Hexagonal NaScF4 from first principles

This crystal was derived from NaYF4 (P-6) by replacing Y by Sc.

Structure relaxed by r2SCAN in the program VASP. Relaxed separately: PBEsol (VASP) and the machine-learned potential SevenNet-0.

Computing times, on virtual CPUs of a shared server
Method | k-points | One run
r2SCAN (VASP) | 4×4×3 | 7.1 min on 1 CPU
PBEsol (VASP) | 4×4×3 | 3 min on 1 CPU
mBJ (VASP) | 4×4×3 | 4.3 min on 1 CPU
SevenNet-0 | n/a | under 1 s on 1 CPU
One run is the wall time to compute the 18-atom cell from scratch, at fixed geometry with those k-points, plus any analysis of its bands, orbitals and charges, which differs between methods.

The crystal is hexagonal (P-6). Its primitive cell in extended XYZ format, in Å:
18
Lattice="5.8032 0 0 -2.9016 5.0258 0 0 0 6.4881" pbc="T T T"
F 4.406 1.468 3.244
F 4.336 1.372 0
F 2.329 3.081 3.244
F 2.447 3.069 0
F -1.502 3.341 1.743
F -1.502 3.341 4.745
F 1.922 0.585 0
F 1.97 0.476 3.244
F 0.759 2.055 1.743
F 0.759 2.055 4.745
F 0.743 4.656 1.743
F 0.743 4.656 4.745
Na 0 0 4.955
Na 0 0 1.533
Na 0 3.351 0
Sc 2.902 1.675 1.608
Sc 2.902 1.675 4.88
Sc 0 3.351 3.244

Property | Method and value
Band gap (eV) | r2SCAN gives 6.63, PBEsol gives 6.00
Formation energy (eV/atom) | r2SCAN gives −3.837, PBEsol gives −3.532, SevenNet-0 gives −3.482
Volume per atom (Å³) | r2SCAN gives 10.51, PBEsol gives 10.53, SevenNet-0 gives 11.00
Bulk modulus (GPa) | SevenNet-0 gives 84

In r2SCAN the gap is indirect; the valence edge is mainly F p; the conduction edge is mainly Sc d.

At 0 K, SevenNet-0 finds it unstable, with imaginary vibration at the zone centre (down to 63i cm⁻¹).